Orthorhombic Ti4SiCN2 from first principles

Ti4SiCN2 was built from Mo4SiCN2 (Pmm2; itself made from Mo2CN by substitution) by replacing Mo by Ti.

How was it computed?
Our DFT code relaxed the cell in PBEsol, with our DFT code's soft PAW datasets, plane waves to 420 eV, Gaussian smearing of 0.1 eV. A copy was also relaxed with the hybrid HSE06 (our DFT code) and the machine-learned potential PET-OMat-S.

Computing times, on virtual CPUs of a shared AMD EPYC server
Method | k-points | One run
PBEsol (our DFT code) | 13×7×8 | 79 s on 1 CPU
r2SCAN (our DFT code) | 13×7×8 | 1.9 min on 1 CPU
rMS-RPBEl (VASP) | 13×7×8 | not given
HSE06 (our DFT code) | 11×6×7 | 95 s on 6 CPUs
HISS (our DFT code) | 11×6×7 | 1.7 min on 6 CPUs
PET-OMat-S | n/a | under 1 s on 1 CPU
PBEsol+DMFT (w2dynamics) | 12×6×6 | not given
One run is the wall time to compute the 8-atom cell from scratch, at fixed geometry with those k-points, plus any analysis of its bands, orbitals and charges, which differs between methods. DMFT's k-points and times are for primitive cells, which can have fewer atoms, and one run covers its bands and all the iterations of its loop.

An atom moved by 1.7 Å as the cell relaxed, so its bonds may not be those that it was built with. The cell's proportions changed by 33% as it relaxed. A machine-learned potential finds that this structure, once disturbed, distorts and gains at least 109 meV per atom. The formation energy's elemental references include diamond-cubic C. HSE06 tends to make a metal's bands too wide and its moments too large, so a GGA is often nearer to measurement. The density of states is a broadened average over interpolated bands, and can be 20% or more from the value at the Fermi level itself. A review of the runs doubts the density of states from PBEsol (our DFT code), r2SCAN (our DFT code) and rMS-RPBEl (VASP), as the average over energy may be far from the value at the Fermi level itself, and can even change the other way.

Where are the atoms?
The crystal is orthorhombic (Pmm2). Its primitive cell in extended XYZ format, in Å:
8
Lattice="2.9267 0 0 0 5.4294 0 0 0 6.3838" pbc="T T T"
C 0 0 4.758
N 1.463 0 2.368
N 1.463 2.715 3.744
Si 0 2.715 0.591
Ti 1.463 1.372 5.305
Ti 0 1.312 2.797
Ti 1.463 4.058 5.305
Ti 0 4.117 2.797

What does the calculation predict?
Method | Formation energy (eV/atom) | Volume per atom (Å³) | Bulk modulus (GPa) | Density of states at E_F (states/eV per atom)
PBEsol | −0.857 | 12.68 | 144 | 0.47
HSE06 | −0.848 | 12.79 | n/a | 0.25
PET-OMat-S | −0.815 | 13.17 | n/a | n/a

It has no band gap in PBEsol, and the states at the Fermi level are mainly Ti d. It has none in HSE06 or HISS either. Dynamical mean-field theory (PBEsol+DMFT in w2dynamics; U = 4.6 eV and J = 0.57 eV on Ti d; a static U of 6 eV on N p) describes the paramagnet at 600 K. Such results depend on U and J, and some true Mott insulators stay metals. The paramagnet is a Fermi liquid. It has a mass enhancement of 1.2 and no large unscreened d moment.

What is known of its stability?
At 0 K, PBEsol finds no imaginary vibration at the zone centre, though PET-OMat-S finds it unstable against strain.